Relaxed structures: Ga2In2AsSb3

Biaxial strain was applied to Ga2In2AsSb3 in the (100) plane. Positive strain is tensile. Indices refer to the conventional cell of the ordered crystal (Pm). The atoms and the rest of the lattice relaxed, so that the only stress is the imposed one.

Ga2In2AsSb3 (Pm), relaxed in optB88-vdW (VASP):
{"group": "Pm", "cell": {"a": 7.719, "b": 4.457, "c": 7.722, "beta": 109.37}, "sites": [["As", "1b", 0.1192, 0.5, 0.8606], ["Ga", "1a", 0.4995, 0, 0.4997], ["Ga", "1b", 0.0056, 0.5, 0.5132], ["In", "1a", 0.0089, 0, 0.9926], ["In", "1b", 0.4858, 0.5, 0.9963], ["Sb", "1a", 0.1296, 0, 0.3878], ["Sb", "1a", 0.6215, 0, 0.8624], ["Sb", "1b", 0.6299, 0.5, 0.3874]]}

Ga2In2AsSb3 (Pm), relaxed in LDA (CP2K):
{"group": "Pm", "cell": {"a": 7.539, "b": 4.356, "c": 7.547, "beta": 109.35}, "sites": [["As", "1b", 0.1192, 0.5, 0.8602], ["Ga", "1a", 0.4992, 0, 0.4999], ["Ga", "1b", 0.0052, 0.5, 0.5124], ["In", "1a", 0.0095, 0, 0.9927], ["In", "1b", 0.4862, 0.5, 0.997], ["Sb", "1a", 0.1293, 0, 0.3875], ["Sb", "1a", 0.6218, 0, 0.8626], ["Sb", "1b", 0.6297, 0.5, 0.3878]]}

Ga2In2AsSb3 (Pm), -1% biaxial strain in the (100) plane, relaxed in r2SCAN (VASP):
{"group": "Pm", "cell": {"a": 7.57, "b": 4.365, "c": 7.667, "beta": 109.1}, "sites": [["As", "1b", 0.8602, 0.5, 0.1192], ["Ga", "1a", 0.4998, 0, 0.4993], ["Ga", "1b", 0.5131, 0.5, 0.0052], ["In", "1a", 0.9923, 0, 0.0079], ["In", "1b", 0.9956, 0.5, 0.4829], ["Sb", "1a", 0.3885, 0, 0.1315], ["Sb", "1a", 0.8631, 0, 0.6227], ["Sb", "1b", 0.3875, 0.5, 0.6312]]}

Ga2In2AsSb3 (Pm), -1% biaxial strain in the (100) plane, relaxed in PBEsol (Quantum ESPRESSO):
{"group": "Pm", "cell": {"a": 7.528, "b": 4.345, "c": 7.63, "beta": 109.08}, "sites": [["As", "1b", 0.8603, 0.5, 0.1187], ["Ga", "1a", 0.4995, 0, 0.4998], ["Ga", "1b", 0.5119, 0.5, 0.0049], ["In", "1a", 0.9928, 0, 0.0076], ["In", "1b", 0.9959, 0.5, 0.4825], ["Sb", "1a", 0.3884, 0, 0.1319], ["Sb", "1a", 0.8637, 0, 0.6227], ["Sb", "1b", 0.3875, 0.5, 0.6319]]}

Ga2In2AsSb3 (Pm), -1% biaxial strain in the (100) plane, relaxed in LDA (CP2K):
{"group": "Pm", "cell": {"a": 7.472, "b": 4.313, "c": 7.569, "beta": 109.06}, "sites": [["As", "1b", 0.8603, 0.5, 0.1192], ["Ga", "1a", 0.4995, 0, 0.4993], ["Ga", "1b", 0.5117, 0.5, 0.0045], ["In", "1a", 0.9931, 0, 0.0079], ["In", "1b", 0.996, 0.5, 0.4835], ["Sb", "1a", 0.3885, 0, 0.1315], ["Sb", "1a", 0.8633, 0, 0.6229], ["Sb", "1b", 0.3875, 0.5, 0.6313]]}

Ga2In2AsSb3 (Pm), -2% biaxial strain in the (100) plane, relaxed in r2SCAN (VASP):
{"group": "Pm", "cell": {"a": 7.494, "b": 4.321, "c": 7.694, "beta": 108.8}, "sites": [["As", "1b", 0.8608, 0.5, 0.1191], ["Ga", "1a", 0.4988, 0, 0.4996], ["Ga", "1b", 0.5131, 0.5, 0.0055], ["In", "1a", 0.9925, 0, 0.0053], ["In", "1b", 0.995, 0.5, 0.4801], ["Sb", "1a", 0.3892, 0, 0.1339], ["Sb", "1a", 0.8632, 0, 0.6228], ["Sb", "1b", 0.3873, 0.5, 0.6336]]}

Ga2In2AsSb3 (Pm), -2% biaxial strain in the (100) plane, relaxed in PBEsol (Quantum ESPRESSO):
{"group": "Pm", "cell": {"a": 7.452, "b": 4.301, "c": 7.661, "beta": 108.78}, "sites": [["As", "1b", 0.8603, 0.5, 0.1183], ["Ga", "1a", 0.4993, 0, 0.5003], ["Ga", "1b", 0.511, 0.5, 0.0047], ["In", "1a", 0.9931, 0, 0.0055], ["In", "1b", 0.9951, 0.5, 0.4791], ["Sb", "1a", 0.3893, 0, 0.1348], ["Sb", "1a", 0.8646, 0, 0.6234], ["Sb", "1b", 0.3873, 0.5, 0.634]]}

Ga2In2AsSb3 (Pm), -2% biaxial strain in the (100) plane, relaxed in LDA (CP2K):
{"group": "Pm", "cell": {"a": 7.397, "b": 4.269, "c": 7.601, "beta": 108.76}, "sites": [["As", "1b", 0.8601, 0.5, 0.1187], ["Ga", "1a", 0.4994, 0, 0.4999], ["Ga", "1b", 0.5107, 0.5, 0.0044], ["In", "1a", 0.9932, 0, 0.0056], ["In", "1b", 0.9954, 0.5, 0.4801], ["Sb", "1a", 0.3893, 0, 0.1343], ["Sb", "1a", 0.8643, 0, 0.6234], ["Sb", "1b", 0.3875, 0.5, 0.6335]]}

Ga2In2AsSb3 (Pm), -3% biaxial strain in the (100) plane, relaxed in r2SCAN (VASP):
{"group": "Pm", "cell": {"a": 7.417, "b": 4.277, "c": 7.725, "beta": 108.52}, "sites": [["As", "1b", 0.8602, 0.5, 0.1187], ["Ga", "1a", 0.4993, 0, 0.5002], ["Ga", "1b", 0.5112, 0.5, 0.0048], ["In", "1a", 0.9926, 0, 0.0037], ["In", "1b", 0.9944, 0.5, 0.4768], ["Sb", "1a", 0.3899, 0, 0.1366], ["Sb", "1a", 0.865, 0, 0.6239], ["Sb", "1b", 0.3874, 0.5, 0.6354]]}

Ga2In2AsSb3 (Pm), -3% biaxial strain in the (100) plane, relaxed in PBEsol (Quantum ESPRESSO):
{"group": "Pm", "cell": {"a": 7.376, "b": 4.257, "c": 7.699, "beta": 108.49}, "sites": [["As", "1b", 0.8598, 0.5, 0.1174], ["Ga", "1a", 0.4995, 0, 0.5015], ["Ga", "1b", 0.5093, 0.5, 0.0044], ["In", "1a", 0.9934, 0, 0.0031], ["In", "1b", 0.9943, 0.5, 0.475], ["Sb", "1a", 0.3902, 0, 0.1383], ["Sb", "1a", 0.8663, 0, 0.624], ["Sb", "1b", 0.3871, 0.5, 0.6364]]}

Ga2In2AsSb3 (Pm), -3% biaxial strain in the (100) plane, relaxed in optB88-vdW (VASP):
{"group": "Pm", "cell": {"a": 7.49, "b": 4.324, "c": 7.811, "beta": 108.43}, "sites": [["As", "1b", 0.8601, 0.5, 0.1174], ["Ga", "1a", 0.4995, 0, 0.5017], ["Ga", "1b", 0.5101, 0.5, 0.005], ["In", "1a", 0.9936, 0, 0.0027], ["In", "1b", 0.9941, 0.5, 0.4755], ["Sb", "1a", 0.3903, 0, 0.1381], ["Sb", "1a", 0.8656, 0, 0.6234], ["Sb", "1b", 0.3867, 0.5, 0.6361]]}

Ga2In2AsSb3 (Pm), -3% biaxial strain in the (100) plane, relaxed in LDA (CP2K):
{"group": "Pm", "cell": {"a": 7.321, "b": 4.226, "c": 7.634, "beta": 108.45}, "sites": [["As", "1b", 0.8599, 0.5, 0.1178], ["Ga", "1a", 0.4994, 0, 0.5011], ["Ga", "1b", 0.5094, 0.5, 0.0041], ["In", "1a", 0.9938, 0, 0.0034], ["In", "1b", 0.9944, 0.5, 0.4761], ["Sb", "1a", 0.3904, 0, 0.1377], ["Sb", "1a", 0.8656, 0, 0.624], ["Sb", "1b", 0.387, 0.5, 0.6358]]}

Ga2In2AsSb3 (Pm), -3% biaxial strain in the (100) plane, other dimensions held, relaxed in r2SCAN (VASP):
{"group": "Pm", "cell": {"a": 7.417, "b": 4.277, "c": 7.615, "beta": 108.84}, "sites": [["As", "1b", 0.8595, 0.5, 0.1177], ["Ga", "1a", 0.4996, 0, 0.501], ["Ga", "1b", 0.5111, 0.5, 0.0049], ["In", "1a", 0.993, 0, 0.0055], ["In", "1b", 0.9949, 0.5, 0.4787], ["Sb", "1a", 0.3896, 0, 0.1352], ["Sb", "1a", 0.8647, 0, 0.6231], ["Sb", "1b", 0.3875, 0.5, 0.634]]}

Ga2In2AsSb3 (Pm), -3% biaxial strain in the (100) plane, other dimensions held, relaxed in PBEsol (Quantum ESPRESSO):
{"group": "Pm", "cell": {"a": 7.376, "b": 4.257, "c": 7.575, "beta": 108.83}, "sites": [["As", "1b", 0.8595, 0.5, 0.1168], ["Ga", "1a", 0.4993, 0, 0.5013], ["Ga", "1b", 0.5101, 0.5, 0.0046], ["In", "1a", 0.994, 0, 0.0056], ["In", "1b", 0.9949, 0.5, 0.4777], ["Sb", "1a", 0.39, 0, 0.1358], ["Sb", "1a", 0.8651, 0, 0.6235], ["Sb", "1b", 0.3871, 0.5, 0.6347]]}

Ga2In2AsSb3 (Pm), -3% biaxial strain in the (100) plane, other dimensions held, relaxed in LDA (CP2K):
{"group": "Pm", "cell": {"a": 7.321, "b": 4.226, "c": 7.514, "beta": 108.81}, "sites": [["As", "1b", 0.859, 0.5, 0.1171], ["Ga", "1a", 0.4999, 0, 0.5011], ["Ga", "1b", 0.5094, 0.5, 0.0042], ["In", "1a", 0.994, 0, 0.006], ["In", "1b", 0.9954, 0.5, 0.4785], ["Sb", "1a", 0.3897, 0, 0.1354], ["Sb", "1a", 0.8653, 0, 0.6236], ["Sb", "1b", 0.3874, 0.5, 0.6341]]}
